Crystal record: Ta2Ir2AlSb (I-42d)

The starting structure is a calculated one from the Open Quantum Materials Database.

Structure relaxed by r2SCAN in our DFT code. Also run on that structure: the hybrid HSE06 (our DFT code). Relaxed separately: PBEsol (our DFT code) and the machine-learned potential PET-MAD-S 1.6.

Computing times, on virtual CPUs of a shared AMD EPYC server
Method | k-points | One run
r2SCAN (our DFT code) | 5×5×5 | 96 s on 1 CPU
r2SCAN (GPAW) | 5×5×5 | not given
PBEsol (our DFT code) | 5×5×5 | 50 s on 1 CPU
r2SCAN+D3(BJ)-ATM (our DFT code) | 5×5×5 | 68 s on 2 CPUs
TASK (VASP) | 5×5×5 | not given
HSEsol (our DFT code) | 3×3×3 | 61 s on 2 CPUs
HSE06 (our DFT code) | 3×3×3 | 60 s on 2 CPUs
PET-MAD-S 1.6 | n/a | under 1 s on 1 CPU
One run is the wall time to compute the 12-atom cell from scratch, at fixed geometry with those k-points, plus any analysis of its bands, orbitals and charges, which differs between methods. Semilocal runs correct the energies, forces and stresses of HSEsol (our DFT code) and HSE06 (our DFT code) for a coarse k-mesh, and a single run's time leaves them out.

Spin-orbit coupling is left out of the properties listed below, though the crystal holds Ir and Sb. The HSE06 k-mesh is coarse, which can put its gap about 0.1 eV off.

data_Ta2Ir2AlSb
_symmetry_space_group_name_H-M 'I-42d'
_symmetry_Int_Tables_number 122
_cell_length_a 6.104
_cell_length_b 6.104
_cell_length_c 12.215
_cell_angle_alpha 90
_cell_angle_beta 90
_cell_angle_gamma 90
loop_
_atom_site_label
_atom_site_fract_x
_atom_site_fract_y
_atom_site_fract_z
Al1 0 0 0
Sb1 0 0 0.5
Ta1 0 0 0.245
Ir1 0.2427 0.25 0.125

At 0 K, PBEsol finds no imaginary vibration at the zone centre.

Property | r2SCAN | HSE06 | PBEsol | PET-MAD-S 1.6
Band gap (eV) | 0.81 | 1.25 | 0.54 | n/a
Formation energy (eV/atom) | −0.713 | n/a | −0.567 | −0.642
Volume per atom (Å³) | 18.97 | n/a | 18.73 | 19.03
Bulk modulus (GPa) | n/a | n/a | 199 | 173
Harmonic-mean hole mass (m_e) | 0.54 | 0.57 | 0.47 | n/a
Shear modulus (GPa) | n/a | n/a | 83 | 74
Debye temperature from elasticity (K) | n/a | n/a | 315 | 297
Highest TO phonon at Γ (cm⁻¹) | n/a | n/a | 321 | 329

In r2SCAN the gap is direct; the conduction edge is mainly Ta d.